Tetragonal HfIrSb from first principles

HfIrSb was derived from HfIrSb (F-43m) by rearranging the Sb and Hf atoms into a pattern of space group P-42m.

The geometry is from r2SCAN (our DFT code, 500 eV cutoff) under symmetry constraints. Single-point runs followed with LDA (VASP). Values from PBEsol (our DFT code) and the machine-learned potential PET-OMat-S follow a separate relaxation.

Computing times, on virtual CPUs of a shared AMD EPYC server
Method | k-points | One run
r2SCAN (our DFT code) | 6×6×6 | 3.5 min on 1 CPU
r2SCAN (VASP) | 6×6×6 | not given
PBEsol (our DFT code) | 6×6×6 | 2.5 min on 1 CPU
LDA (VASP) | 6×6×6 | not given
r2SCAN+SOC (our DFT code) | 6×6×6 | 3.3 min on 4 CPUs
HSE06 (VASP) | 3×3×3 | not given
HSE12s (VASP) | 3×3×3 | not given
PET-OMat-S | n/a | under 1 s on 1 CPU
One run is the wall time to compute the 12-atom cell from scratch, at fixed geometry with those k-points, plus any analysis of its bands, orbitals and charges, which differs between methods.

The density of states is a broadened average over interpolated bands, and can be 20% or more from the value at the Fermi level itself.

The crystal is tetragonal (P-42m). Its primitive cell in extended XYZ format, in Å:
12
Lattice="6.4126 0 0 0 -6.4126 0 0 0 -6.2339" pbc="T T T"
Sb 3.206 -3.206 -3.117
Sb 3.206 0 0
Sb 0 -3.206 0
Sb 0 0 0
Hf 0 0 -3.117
Hf 0 -3.206 -3.117
Hf 3.206 0 -3.117
Hf 3.206 -3.206 0
Ir 4.829 -1.584 -1.607
Ir 4.829 -4.829 -4.627
Ir 1.584 -1.584 -4.627
Ir 1.584 -4.829 -1.607

Property | r2SCAN | PBEsol | PET-OMat-S | LDA
Formation energy (eV/atom) | −0.759 | −0.640 | −0.684 | n/a
Volume per atom (Å³) | 21.36 | 21.05 | 21.70 | n/a
Bulk modulus (GPa) | n/a | 155 | 144 | n/a
Density of states within 0.4 eV of E_F (states/eV per atom) | 0.25 | 0.32 | n/a | 0.33
Shear modulus (GPa) | n/a | 65 | 62 | n/a
Debye temperature from elasticity (K) | n/a | 270 | 266 | n/a

It has no band gap in r2SCAN.

At 0 K, PBEsol finds no imaginary vibration at the zone centre. In r2SCAN another ordering, of space group F-43m, lies 282 meV/atom lower.